Pt12CoNi2 (I4/m)

Pt12CoNi2 was built from Pt4Ni (I4/m) by replacing 33.3% of the Ni by Co in an ordered pattern.

Method
Structure relaxed by r2SCAN in the program VASP. Relaxed separately: PBEsol (VASP) and the machine-learned potential SevenNet-l3i5.

Computing times, on virtual CPUs of a shared Intel Xeon server
Method | k-points | One run
r2SCAN (VASP) | 6×6×6 | not given
PBEsol (VASP) | 6×6×6 | not given
TASK (VASP) | 6×6×6 | not given
SevenNet-l3i5 | n/a | 1.6 s on 1 CPU
PBEsol+DMFT (w2dynamics) | 6×6×6 | 23 min on 8 CPUs
One run is the wall time to compute the 15-atom cell from scratch, at fixed geometry with those k-points, plus any analysis of its bands, orbitals and charges, which differs between methods. DMFT's k-points and times are for primitive cells, which can have fewer atoms, and one run covers its bands and all the iterations of its loop.

r2SCAN tends to overstate a metal's moments. The density of states is a broadened average over interpolated bands, and can be 20% or more from the value at the Fermi level itself. The spins were started parallel, and another order may lie lower.

Structure
data_Pt12CoNi2
_symmetry_space_group_name_H-M 'I4/m'
_symmetry_Int_Tables_number 87
_cell_length_a 6.128
_cell_length_b 6.128
_cell_length_c 11.677
_cell_angle_alpha 90
_cell_angle_beta 90
_cell_angle_gamma 90
loop_
_atom_site_label
_atom_site_fract_x
_atom_site_fract_y
_atom_site_fract_z
Co1 0 0 0
Ni1 0 0 0.3329
Pt1 0.3976 0.2013 0
Pt2 0.105 0.2977 0.1663

Properties
Property | Method and value
Formation energy (eV/atom) | r2SCAN gives −0.068, PBEsol gives −0.031, SevenNet-l3i5 gives −0.052
Spin moment per atom (μB) | r2SCAN gives 0.58, PBEsol gives 0.38
Volume per atom (Å³) | r2SCAN gives 14.62, PBEsol gives 14.23, SevenNet-l3i5 gives 14.84
Bulk modulus (GPa) | SevenNet-l3i5 gives 262
Density of states within 0.4 eV of E_F (states/eV per atom) | r2SCAN gives 1.10, PBEsol gives 1.45

It has no band gap in r2SCAN, and the states at the Fermi level are mainly Pt d. Dynamical mean-field theory (PBEsol+DMFT in w2dynamics; U = 7.3 eV and J = 0.88 eV on Co d; U = 8.5 eV and J = 0.93 eV on Ni d) describes the paramagnet at 600 K. Such results depend on U and J. The paramagnet is a metal whose quasiparticles are damped, so its mass enhancement is rough. It has a mass enhancement of 1.9 and unscreened d moments of up to 1.7 μB.

Stability
At 0 K, SevenNet-l3i5 finds no imaginary vibration in a supercell of 60 atoms. Its r2SCAN energy of mixing from Pt4Ni and Pt4Co in the I4/m structure is −3 meV/atom.